Relaxed structures: Zr4RhCo

In Zr4RhCo, one Zr atom in 16 was replaced by Sc or Hf. All runs used one cell of 24 atoms, in which the atoms and the lattice relaxed.

Zr4RhCo (I422), relaxed in HSE06:
{"group": "I422", "cell": {"a": 6.363, "c": 5.677}, "sites": [["Co", "2a", 0, 0, 0], ["Rh", "2b", 0, 0, 0.5], ["Zr", "8j", 0.1751, 0.3249, 0.75]]}

Sc substituting for Zr in Zr4RhCo (I422), 1 in 16, relaxed in r2SCAN:
24
Lattice="-6.4125 0.0113 -5.6382 0.0113 -6.4125 5.6382 -6.3894 -0.0117 5.6102" pbc="T T T"
Zr -7.506 -2.089 -1.446
Zr -4.303 -1.101 -1.408
Co -6.378 -6.364 -0.001
Rh -9.567 -3.181 -0.007
Rh -3.239 -3.198 0.003
Co -6.416 -0.024 -0.03
Zr -4.291 -5.3 1.409
Zr -7.552 -4.357 1.399
Zr -11.721 -2.126 1.385
Sc -5.304 -2.11 1.399
Zr -8.495 -1.096 1.39
Zr -2.088 -1.119 1.405
Rh -6.375 -6.372 2.805
Co -9.558 -3.183 2.799
Co -3.219 -3.221 2.828
Rh -6.392 -0.044 2.795
Zr -8.487 -5.305 4.221
Zr -2.087 -5.304 4.215
Zr -11.689 -4.313 4.186
Zr -5.284 -4.311 4.244
Zr -7.495 -2.105 4.222
Zr -4.295 -1.109 4.206
Zr -4.302 -5.306 7.031
Zr -7.468 -4.297 7.023

Sc substituting for Zr in Zr4RhCo (I422), 1 in 16, relaxed in PBEsol:
24
Lattice="-6.3842 0.0192 -5.4923 0.0192 -6.3842 5.4923 -6.3489 -0.0161 5.4509" pbc="T T T"
Zr -7.437 -2.105 -1.422
Zr -4.252 -1.061 -1.378
Co -6.338 -6.331 -0.002
Rh -9.517 -3.153 -0.014
Rh -3.229 -3.176 0.006
Co -6.374 -0.032 -0.038
Zr -11.685 -2.141 1.337
Zr -8.477 -1.058 1.344
Zr -4.234 -5.302 1.371
Zr -7.488 -4.313 1.358
Sc -5.297 -2.122 1.358
Zr -2.107 -1.075 1.367
Rh -6.328 -6.342 2.729
Co -9.507 -3.163 2.717
Rh -6.351 -0.053 2.709
Co -3.207 -3.198 2.753
Zr -8.463 -5.302 4.1
Zr -2.093 -5.307 4.107
Zr -11.652 -4.263 4.058
Zr -5.28 -4.262 4.137
Zr -7.422 -2.128 4.108
Zr -4.236 -1.077 4.093
Zr -4.231 -5.316 6.84
Zr -7.396 -4.257 6.829

Sc substituting for Zr in Zr4RhCo (I422), 1 in 16, relaxed in HSE06:
24
Lattice="-6.3711 0.0016 -5.6922 0.0016 -6.3711 5.6922 -6.3517 -0.0178 5.6678" pbc="T T T"
Zr -7.474 -2.065 -1.449
Zr -4.296 -1.119 -1.414
Co -6.346 -6.328 0.002
Rh -9.515 -3.178 -0.004
Rh -3.209 -3.186 0.001
Co -6.385 -0.03 -0.034
Zr -4.295 -5.254 1.42
Zr -7.523 -4.352 1.414
Zr -11.63 -2.105 1.402
Sc -5.264 -2.092 1.414
Zr -8.426 -1.123 1.408
Zr -2.055 -1.137 1.422
Rh -6.35 -6.343 2.832
Co -9.5 -3.174 2.826
Rh -6.358 -0.037 2.827
Co -3.202 -3.214 2.862
Zr -11.603 -4.317 4.235
Zr -4.291 -1.124 4.242
Zr -8.421 -5.267 4.266
Zr -2.068 -5.251 4.254
Zr -5.237 -4.302 4.277
Zr -7.471 -2.079 4.261
Zr -4.307 -5.254 7.098
Zr -7.447 -4.294 7.094

Hf substituting for Zr in Zr4RhCo (I422), 1 in 16, relaxed in r2SCAN:
24
Lattice="-6.4036 -0.0089 -5.5982 -0.0089 -6.4036 5.5982 -6.4039 -0.0086 5.5984" pbc="T T T"
Zr -7.49 -2.111 -1.404
Zr -4.287 -1.091 -1.397
Co -6.396 -6.395 -0.001
Rh -9.606 -3.197 -0.001
Rh -3.24 -3.201 0.004
Co -6.391 -0.063 0.004
Zr -4.311 -5.307 1.4
Zr -7.53 -4.332 1.4
Zr -11.74 -2.147 1.4
Hf -5.305 -2.108 1.4
Zr -8.505 -1.113 1.4
Zr -2.114 -1.109 1.404
Rh -6.395 -6.409 2.8
Co -9.593 -3.198 2.8
Co -3.26 -3.193 2.796
Rh -6.398 -0.043 2.796
Zr -8.502 -5.308 4.202
Zr -2.102 -5.295 4.195
Zr -11.718 -4.313 4.187
Zr -5.309 -4.293 4.203
Zr -7.502 -2.117 4.211
Zr -4.288 -1.089 4.196
Zr -4.315 -5.32 6.993
Zr -7.499 -4.301 6.998

Hf substituting for Zr in Zr4RhCo (I422), 1 in 16, relaxed in PBEsol:
24
Lattice="-6.3718 -0.005 -5.4515 -0.005 -6.3718 5.4515 -6.3693 -0.0075 5.4484" pbc="T T T"
Rh -6.358 -0.008 -2.726
Zr -7.428 -2.128 -1.366
Zr -4.241 -1.057 -1.362
Rh -9.561 -3.182 -0.002
Rh -3.214 -3.181 0.002
Co -6.357 -0.044 0
Zr -4.258 -5.306 1.362
Zr -7.456 -4.275 1.362
Zr -11.696 -2.15 1.36
Hf -5.304 -2.122 1.362
Zr -8.487 -1.076 1.361
Zr -2.128 -1.07 1.365
Co -9.555 -3.182 2.724
Co -3.226 -3.175 2.723
Rh -6.362 -0.032 2.722
Zr -8.484 -5.304 4.088
Zr -2.114 -5.298 4.087
Zr -11.685 -4.259 4.079
Zr -5.31 -4.246 4.09
Zr -7.433 -2.134 4.093
Zr -4.238 -1.059 4.086
Co -12.733 -6.381 5.448
Zr -4.256 -5.318 6.81
Zr -7.437 -4.258 6.812

Hf substituting for Zr in Zr4RhCo (I422), 1 in 16, relaxed in HSE06:
24
Lattice="-6.3638 -0.0114 -5.6689 -0.0114 -6.3638 5.6689 -6.3628 -0.0125 5.6676" pbc="T T T"
Zr -7.464 -2.07 -1.426
Zr -4.286 -1.115 -1.417
Co -6.364 -6.337 -0.002
Rh -9.54 -3.187 -0.001
Rh -3.216 -3.186 0.003
Co -6.354 -0.072 0.002
Zr -4.31 -5.255 1.415
Zr -7.509 -4.333 1.417
Zr -11.642 -2.115 1.416
Hf -5.252 -2.077 1.417
Zr -8.431 -1.134 1.419
Zr -2.074 -1.13 1.421
Rh -6.362 -6.364 2.834
Co -9.512 -3.189 2.835
Co -3.248 -3.178 2.832
Rh -6.361 -0.041 2.83
Zr -2.075 -5.242 4.243
Zr -11.626 -4.321 4.236
Zr -8.429 -5.264 4.259
Zr -5.246 -4.288 4.26
Zr -7.484 -2.088 4.265
Zr -4.29 -1.111 4.25
Zr -4.317 -5.262 7.082
Zr -7.467 -4.293 7.085
